Relaxed structures: In3GaAl2P6

One point defect at a time was put into In3GaAl2P6: Al vacancy (site 1 of 2); P vacancy (site 2 of 6); P vacancy (site 6 of 6). The perfect cell has 36 atoms. Its lattice was held, and the atoms relaxed.

In3GaAl2P6 (Cm), relaxed in r2SCAN:
{"group": "Cm", "cell": {"a": 17.553, "b": 4.014, "c": 8.036, "beta": 103.26}, "sites": [["Al", "2a", 0.3365, 0, 0.164], ["Al", "2a", 0.4961, 0.5, 0.9977], ["Ga", "2a", 0.3343, 0, 0.672], ["In", "2a", 0.1676, 0.5, 0.8382], ["In", "2a", 0.17, 0.5, 0.3302], ["In", "2a", 0.496, 0.5, 0.498], ["P", "2a", 0.078, 0, 0.8015], ["P", "2a", 0.079, 0, 0.2768], ["P", "2a", 0.257, 0.5, 0.6313], ["P", "2a", 0.2616, 0.5, 0.1277], ["P", "2a", 0.4067, 0, 0.4546], ["P", "2a", 0.4172, 0, 0.958]]}

In3GaAl2P6 (Cm), relaxed in PBEsol:
{"group": "Cm", "cell": {"a": 17.473, "b": 4.004, "c": 8.012, "beta": 103.29}, "sites": [["Al", "2a", 0.0039, 0, 0.0023], ["Al", "2a", 0.1635, 0.5, 0.8362], ["Ga", "2a", 0.1658, 0.5, 0.3279], ["In", "2a", 0.004, 0, 0.5021], ["In", "2a", 0.3301, 0, 0.6695], ["In", "2a", 0.3324, 0, 0.162], ["P", "2a", 0.0829, 0.5, 0.0424], ["P", "2a", 0.0932, 0.5, 0.545], ["P", "2a", 0.2387, 0, 0.8723], ["P", "2a", 0.2431, 0, 0.3688], ["P", "2a", 0.4209, 0.5, 0.7227], ["P", "2a", 0.4219, 0.5, 0.1989]]}

In3GaAl2P6 (Cm), relaxed in r2SCAN+rVV10:
{"group": "Cm", "cell": {"a": 17.503, "b": 4.003, "c": 8.014, "beta": 103.27}, "sites": [["Al", "2a", 0.3365, 0, 0.1639], ["Al", "2a", 0.496, 0.5, 0.9977], ["Ga", "2a", 0.3343, 0, 0.6721], ["In", "2a", 0.1676, 0.5, 0.838], ["In", "2a", 0.17, 0.5, 0.3304], ["In", "2a", 0.4961, 0.5, 0.498], ["P", "2a", 0.078, 0, 0.8015], ["P", "2a", 0.079, 0, 0.2768], ["P", "2a", 0.2571, 0.5, 0.6313], ["P", "2a", 0.2616, 0.5, 0.1276], ["P", "2a", 0.4067, 0, 0.4547], ["P", "2a", 0.4172, 0, 0.9579]]}

A neutral Al vacancy (site 1 of 2) in In3GaAl2P6 (Cm), 36-atom cell, spin-polarized, relaxed in r2SCAN:
35
Lattice="1.8455 4.0142 -7.8214 -8.7765 -2.0071 -0.0024 -1.8455 8.0284 7.8214" pbc="T T T"
P -6.165 1.979 -5.791
In -4.538 3.974 -5.339
P -0.612 1.993 -4.253
P -0.611 6.043 -4.306
In 0.827 4.02 -3.902
P -3.57 3.98 -2.932
P -3.477 8.074 -2.911
Ga -2.306 1.946 -2.588
Ga -2.275 6.017 -2.596
P -6.923 1.832 -1.588
P -6.915 6.169 -1.595
In -5.72 -0.577 -1.547
In -5.521 4.005 -1.288
In -5.491 8.381 -1.337
P -1.272 6.02 -0.383
P -1.353 1.887 -0.29
P -1.336 10.157 -0.308
Al -8.73 1.961 -0.064
Al -8.727 6.073 -0.075
P -4.495 -0.071 0.802
P -4.31 8.038 0.915
P -4.31 4.032 0.955
Al -3.222 1.926 1.25
Al -3.034 6.058 1.282
Al -3.166 10.072 1.306
P -7.835 2.013 2.139
P -7.828 6.019 2.109
In -6.328 8.023 2.442
In -6.302 4.029 2.546
P -2.269 6.167 3.574
In -0.94 4.046 3.872
In -9.492 6.197 4.093
P -5.458 8.008 4.858
Ga -4.04 6.097 5.151
P -1.859 8.023 7.73

A neutral Al vacancy (site 1 of 2) in In3GaAl2P6 (Cm), 36-atom cell, spin-polarized, relaxed in PBEsol (doubtful):
35
Lattice="1.8405 4.0037 -7.798 -8.7366 -2.0019 0.0013 -1.8405 8.0075 7.798" pbc="T T T"
P -6.132 1.971 -5.779
In -4.521 3.958 -5.319
P -0.614 6.023 -4.289
P -0.588 1.962 -4.223
In 0.824 4.007 -3.9
P -3.553 3.967 -2.924
P -3.471 8.059 -2.893
Ga -2.291 1.94 -2.568
Ga -2.275 6.002 -2.582
P -6.881 1.829 -1.589
P -6.885 6.153 -1.591
In -5.701 -0.552 -1.534
In -5.51 8.373 -1.355
In -5.497 4.001 -1.286
P -1.263 6.004 -0.383
P -1.337 1.875 -0.29
P -1.322 10.135 -0.311
Al -8.691 1.95 -0.062
Al -8.692 6.061 -0.064
P -4.48 -0.084 0.798
P -4.287 4.024 0.948
P -4.306 8.022 0.885
Al -3.208 1.915 1.242
Al -3.021 6.049 1.275
Al -3.142 10.036 1.307
P -7.797 2.011 2.141
P -7.794 6.004 2.127
In -6.298 8.009 2.435
In -6.267 4.021 2.54
P -2.256 6.168 3.57
In -0.948 4.035 3.856
In -9.424 6.162 4.137
P -5.443 7.989 4.848
Ga -4.027 6.081 5.145
P -1.821 8 7.678

A neutral Al vacancy (site 1 of 2) in In3GaAl2P6 (Cm), 36-atom cell, spin-polarized, relaxed in r2SCAN+rVV10:
35
Lattice="1.8407 4.0029 -7.7999 -8.7514 -2.0014 -0.0019 -1.8407 8.0058 7.7999" pbc="T T T"
P -6.145 1.971 -5.778
In -4.524 3.959 -5.323
P -0.613 6.026 -4.294
P -0.609 1.983 -4.238
In 0.827 4.01 -3.893
P -3.56 3.968 -2.923
P -3.47 8.053 -2.899
Ga -2.3 1.94 -2.577
Ga -2.273 6 -2.587
P -6.898 1.825 -1.584
P -6.895 6.154 -1.59
In -5.711 -0.58 -1.545
In -5.505 3.996 -1.283
In -5.487 8.363 -1.336
P -1.267 6.003 -0.384
P -1.345 1.881 -0.291
P -1.33 10.129 -0.311
Al -8.705 1.954 -0.065
Al -8.704 6.057 -0.074
P -4.485 -0.073 0.793
P -4.298 8.015 0.906
P -4.295 4.022 0.953
Al -3.214 1.918 1.243
Al -3.021 6.042 1.28
Al -3.155 10.043 1.303
P -7.811 2.007 2.134
P -7.809 6.002 2.109
In -6.308 8.001 2.436
In -6.283 4.018 2.541
P -2.259 6.156 3.569
In -0.939 4.034 3.861
In -9.458 6.18 4.1
P -5.447 7.986 4.848
Ga -4.03 6.08 5.139
P -1.844 8 7.698

A neutral P vacancy (site 2 of 6) in In3GaAl2P6 (Cm), 36-atom cell, relaxed in r2SCAN:
35
Lattice="1.8455 4.0142 -7.8214 -8.7765 -2.0071 -0.0024 -1.8455 8.0284 7.8214" pbc="T T T"
P -6.07 1.978 -5.649
In -4.358 3.885 -5.497
P -0.712 5.965 -4.409
P -0.644 2.013 -4.268
In 0.868 4.025 -3.904
P -3.592 3.998 -3.008
P -3.611 8.023 -2.893
Ga -2.324 1.991 -2.576
Ga -2.325 6.005 -2.628
P -7.105 6.067 -1.618
P -6.99 1.977 -1.53
In -5.573 4.065 -1.369
In -5.601 8.093 -1.289
In -5.237 0.23 -0.635
P -1.36 2.018 -0.365
P -1.393 6.022 -0.365
P -1.422 10.057 -0.323
Al -0.037 0.006 -0.016
Al -0.037 4.038 -0.031
Al -0.089 8.026 -0.024
P -4.466 4.087 0.928
P -4.53 7.963 1.027
Al -3.264 2.069 1.084
Al -3.163 6.036 1.285
Al -3.144 9.801 1.328
P -7.842 1.909 2.13
P -7.936 5.988 2.173
In -6.427 3.977 2.559
In -6.472 7.993 2.715
P -2.452 6.043 3.568
In -1.016 3.959 3.797
In -9.714 6.047 4.002
P -5.482 8.019 5.094
Ga -4.171 6.016 5.243
P -8.77 6.227 6.381

A neutral P vacancy (site 2 of 6) in In3GaAl2P6 (Cm), 36-atom cell, relaxed in PBEsol:
35
Lattice="1.8405 4.0037 -7.798 -8.7366 -2.0019 0.0013 -1.8405 8.0075 7.798" pbc="T T T"
P -6.028 1.977 -5.627
In -4.306 3.863 -5.478
P -0.707 5.946 -4.394
P -0.641 2.013 -4.258
In 0.871 4.013 -3.891
P -3.575 3.988 -2.994
P -3.594 8.002 -2.88
Ga -2.308 1.988 -2.564
Ga -2.312 5.99 -2.615
P -7.077 6.052 -1.615
P -6.945 1.959 -1.521
In -5.553 4.055 -1.361
In -5.579 8.071 -1.283
In -5.201 0.214 -0.638
P -1.356 2.009 -0.358
P -1.384 6.004 -0.366
P -1.428 10.039 -0.316
Al -0.035 0.004 -0.02
Al -0.034 4.023 -0.026
Al -0.101 8.013 -0.02
P -4.448 4.072 0.927
P -4.517 7.945 1.025
Al -3.267 2.037 1.082
Al -3.145 6.025 1.284
Al -3.196 9.847 1.312
P -7.787 1.887 2.13
P -7.9 5.967 2.174
In -6.397 3.962 2.556
In -6.444 7.967 2.708
P -2.436 6.028 3.563
In -1.008 3.944 3.777
In -9.675 6.039 3.989
P -5.457 7.998 5.079
Ga -4.151 5.999 5.232
P -8.722 6.222 6.361

A neutral P vacancy (site 2 of 6) in In3GaAl2P6 (Cm), 36-atom cell, relaxed in r2SCAN+rVV10:
35
Lattice="1.8407 4.0029 -7.7999 -8.7514 -2.0014 -0.0019 -1.8407 8.0058 7.7999" pbc="T T T"
P -6.047 1.972 -5.633
In -4.322 3.859 -5.483
P -0.712 5.946 -4.397
P -0.645 2.01 -4.259
In 0.869 4.013 -3.892
P -3.581 3.987 -2.998
P -3.6 8 -2.882
Ga -2.314 1.986 -2.568
Ga -2.317 5.988 -2.618
P -7.091 6.053 -1.615
P -6.962 1.965 -1.525
In -5.561 4.058 -1.368
In -5.588 8.071 -1.286
In -5.208 0.226 -0.632
P -1.357 2.011 -0.363
P -1.387 6.003 -0.364
P -1.428 10.034 -0.317
Al -0.038 0.005 -0.018
Al -0.033 4.024 -0.029
Al -0.098 8.009 -0.022
P -4.455 4.078 0.924
P -4.522 7.941 1.025
Al -3.26 2.059 1.08
Al -3.152 6.023 1.282
Al -3.175 9.812 1.319
P -7.805 1.889 2.124
P -7.916 5.965 2.168
In -6.408 3.961 2.554
In -6.456 7.964 2.709
P -2.442 6.026 3.56
In -1.008 3.944 3.781
In -9.688 6.034 3.992
P -5.465 7.995 5.081
Ga -4.156 5.998 5.23
P -8.742 6.218 6.363

A neutral P vacancy (site 6 of 6) in In3GaAl2P6 (Cm), 36-atom cell, spin-polarized, relaxed in r2SCAN:
35
Lattice="1.8455 4.0142 -7.8214 -8.7765 -2.0071 -0.0024 -1.8455 8.0284 7.8214" pbc="T T T"
Al 1.807 4.031 -7.787
P -2.581 4.024 -6.857
P -6.154 2.009 -5.521
In -4.568 3.974 -5.272
P -0.587 2.035 -4.273
P -0.595 5.991 -4.22
In -7.911 1.997 -3.512
P -3.589 3.999 -2.915
P -3.617 8.04 -2.91
Ga -2.3 1.988 -2.642
Ga -2.342 6.039 -2.598
P -6.951 5.864 -1.569
In -5.569 0.405 -1.305
In -5.539 3.618 -1.3
In -5.557 8.043 -1.267
P -1.409 1.972 -0.365
P -1.401 6.051 -0.368
P -1.33 10.036 -0.357
Al -0.226 4.005 -0.067
Al -0.016 8.017 -0.058
P -4.402 3.983 0.984
P -4.415 8.048 0.998
Al -3.157 1.98 1.333
Al -3.185 6.022 1.279
Al -3.137 10.057 1.255
P -7.884 1.998 2.031
P -7.906 6.027 2.151
In -6.406 4.022 2.537
In -6.424 8.059 2.569
P -2.449 6.019 3.557
In -0.954 3.997 3.876
In -0.973 8.046 3.939
P -5.446 8.033 4.919
Ga -4.153 6.023 5.246
P -8.832 6.188 6.323

A neutral P vacancy (site 6 of 6) in In3GaAl2P6 (Cm), 36-atom cell, spin-polarized, relaxed in PBEsol (doubtful):
35
Lattice="1.8405 4.0037 -7.798 -8.7366 -2.0019 0.0013 -1.8405 8.0075 7.798" pbc="T T T"
Al 1.796 4.022 -7.743
P -2.572 4.01 -6.827
P -6.158 2.007 -5.458
In -4.561 3.961 -5.254
P -0.564 2.06 -4.247
P -0.581 5.97 -4.196
In -7.871 2.008 -3.39
P -3.578 3.987 -2.908
P -3.609 8.023 -2.905
Ga -2.289 1.98 -2.635
Ga -2.336 6.031 -2.591
P -6.911 5.851 -1.574
In -5.544 0.378 -1.29
In -5.522 3.615 -1.295
In -5.53 8.024 -1.256
P -1.395 1.97 -0.376
P -1.39 6.031 -0.379
P -1.323 10.011 -0.362
Al -0.157 3.995 -0.165
Al -0.017 7.995 -0.067
P -4.386 3.955 0.989
P -4.397 8.027 1.007
Al -3.125 1.967 1.329
Al -3.166 5.998 1.267
Al -3.114 10.031 1.254
P -7.851 1.99 1.996
P -7.875 6.012 2.149
In -6.39 4.003 2.529
In -6.411 8.048 2.563
P -2.44 6.004 3.546
In -0.944 3.988 3.843
In -0.977 8.031 3.928
P -5.431 8.013 4.902
Ga -4.143 6.006 5.228
P -8.798 6.167 6.315

A neutral P vacancy (site 6 of 6) in In3GaAl2P6 (Cm), 36-atom cell, spin-polarized, relaxed in r2SCAN+rVV10:
35
Lattice="1.8407 4.0029 -7.7999 -8.7514 -2.0014 -0.0019 -1.8407 8.0058 7.7999" pbc="T T T"
Al 1.797 4.021 -7.754
P -2.577 4.013 -6.839
P -6.153 2.005 -5.482
In -4.56 3.962 -5.256
P -0.581 2.035 -4.254
P -0.587 5.969 -4.201
In -7.89 1.991 -3.449
P -3.577 3.989 -2.908
P -3.61 8.019 -2.904
Ga -2.295 1.978 -2.632
Ga -2.336 6.027 -2.59
P -6.928 5.849 -1.571
In -5.559 0.399 -1.302
In -5.524 3.615 -1.299
In -5.54 8.021 -1.262
P -1.405 1.967 -0.366
P -1.396 6.033 -0.371
P -1.326 10.008 -0.357
Al -0.194 3.992 -0.121
Al -0.017 7.993 -0.063
P -4.389 3.969 0.981
P -4.403 8.027 1
Al -3.142 1.971 1.331
Al -3.173 6.005 1.272
Al -3.126 10.032 1.253
P -7.86 1.992 2.003
P -7.886 6.01 2.144
In -6.39 4.008 2.527
In -6.412 8.04 2.563
P -2.443 6 3.548
In -0.943 3.985 3.851
In -0.97 8.022 3.931
P -5.434 8.007 4.905
Ga -4.143 6.005 5.232
P -8.81 6.169 6.314
